Relaxed structures: Ca2WO5

In Ca2WO5, every O atom was replaced by S or Se. Each began in the structure of Ca2WO5, and the atoms and the lattice relaxed within its symmetry.

Ca2WS5 (C2), unstable to distortion according to a learned potential, relaxed in PBEsol:
{"group": "C2", "cell": {"a": 11.779, "b": 5.541, "c": 7.671, "beta": 125.44}, "sites": [["Ca", "4c", 0.2052, 0.0135, 0.7628], ["S", "2a", 0, 0.4794, 0], ["S", "4c", 0.052, 0.9545, 0.3251], ["S", "4c", 0.2378, 0.0136, 0.1515], ["W", "2a", 0, 0.0863, 0]]}

Ca2WSe5 (C2), unstable to distortion according to a learned potential, relaxed in PBEsol:
{"group": "C2", "cell": {"a": 12.144, "b": 5.829, "c": 7.978, "beta": 125.72}, "sites": [["Ca", "4c", 0.2057, 0.022, 0.7642], ["Se", "2a", 0, 0.4824, 0], ["Se", "4c", 0.0533, 0.9365, 0.327], ["Se", "4c", 0.2456, 0.0214, 0.1595], ["W", "2a", 0, 0.0866, 0]]}
